Monoclinic Hf2PtNiSi2 from first principles

This crystal was built from Ti2PtNiSi2 (P21/m; itself made from TiPtSi by substitution) by replacing Ti by Hf.

The geometry is from PBEsol (VASP, 450 eV cutoff) under symmetry constraints. Values from the machine-learned potential MACE-MPA-0 follow a separate relaxation.

Computing times, on virtual CPUs of a shared server
Method | k-points | One run
PBEsol (VASP) | 5×9×5 | 4.1 min on 4 CPUs
MACE-MPA-0 | n/a | under 1 s on 1 CPU
One run is the wall time to compute the 12-atom cell from scratch, at fixed geometry with those k-points, plus any analysis of its bands, orbitals and charges, which differs between methods.

The properties listed below are for a state with no moment on Ni.

Property | Method and value
Formation energy (eV/atom) | PBEsol gives −1.065, MACE-MPA-0 gives −0.995
Volume per atom (Å³) | PBEsol gives 15.00, MACE-MPA-0 gives 15.56
Bulk modulus (GPa) | MACE-MPA-0 gives 187

It has no band gap in PBEsol.

At 0 K, MACE-MPA-0 finds no imaginary vibration in a supercell of 48 atoms.

The crystal is monoclinic (P21/m). Its primitive cell in fractional coordinates:
a, b, c = 6.447, 3.815, 7.319 Å; α, β, γ = 90°, 89.23°, 90°
Si 0.2764 0.25 0.607
Si 0.7583 0.25 0.8661
Si 0.7236 0.75 0.393
Si 0.2417 0.75 0.1339
Hf 0.0174 0.25 0.3226
Hf 0.5255 0.25 0.1845
Hf 0.9826 0.75 0.6774
Hf 0.4745 0.75 0.8155
Ni 0.6396 0.25 0.5587
Ni 0.3604 0.75 0.4413
Pt 0.1478 0.25 0.9339
Pt 0.8522 0.75 0.0661